Relaxed structures: Ta3Ti2C5

In Ta3Ti2C5, every Ti atom was replaced by Zr or Hf. Each began in the structure of Ta3Ti2C5, and the atoms and the lattice relaxed within its symmetry.

Ta3Ti2C5 (I4/mmm), relaxed in PBEsol (VASP):
{"group": "I4/mmm", "cell": {"a": 3.111, "c": 21.9}, "sites": [["C", "2b", 0, 0, 0.5], ["C", "4e", 0, 0, 0.1021], ["C", "4e", 0, 0, 0.2986], ["Ta", "2a", 0, 0, 0], ["Ta", "4e", 0, 0, 0.3964], ["Ti", "4e", 0, 0, 0.2023]]}

Ta3Hf2C5 (I4/mmm), relaxed in r2SCAN (VASP):
{"group": "I4/mmm", "cell": {"a": 3.205, "c": 22.615}, "sites": [["C", "2b", 0, 0, 0.5], ["C", "4e", 0, 0, 0.0982], ["C", "4e", 0, 0, 0.3024], ["Hf", "4e", 0, 0, 0.1993], ["Ta", "2a", 0, 0, 0], ["Ta", "4e", 0, 0, 0.4009]]}

Ta3Hf2C5 (I4/mmm), relaxed in PBEsol (VASP):
{"group": "I4/mmm", "cell": {"a": 3.186, "c": 22.493}, "sites": [["C", "2b", 0, 0, 0.5], ["C", "4e", 0, 0, 0.0982], ["C", "4e", 0, 0, 0.3024], ["Hf", "4e", 0, 0, 0.1993], ["Ta", "2a", 0, 0, 0], ["Ta", "4e", 0, 0, 0.4008]]}

Ta3Hf2C5 (I4/mmm), held on the lattice of Ta3Ti2C5, relaxed in r2SCAN (VASP):
{"group": "I4/mmm", "cell": {"a": 3.131, "c": 22.053}, "sites": [["C", "2b", 0, 0, 0.5], ["C", "4e", 0, 0, 0.0985], ["C", "4e", 0, 0, 0.3021], ["Hf", "4e", 0, 0, 0.1996], ["Ta", "2a", 0, 0, 0], ["Ta", "4e", 0, 0, 0.4006]]}

Ta3Hf2C5 (I4/mmm), held on the lattice of Ta3Ti2C5, relaxed in PBEsol (VASP):
{"group": "I4/mmm", "cell": {"a": 3.111, "c": 21.9}, "sites": [["C", "2b", 0, 0, 0.5], ["C", "4e", 0, 0, 0.0986], ["C", "4e", 0, 0, 0.302], ["Hf", "4e", 0, 0, 0.1996], ["Ta", "2a", 0, 0, 0], ["Ta", "4e", 0, 0, 0.4006]]}
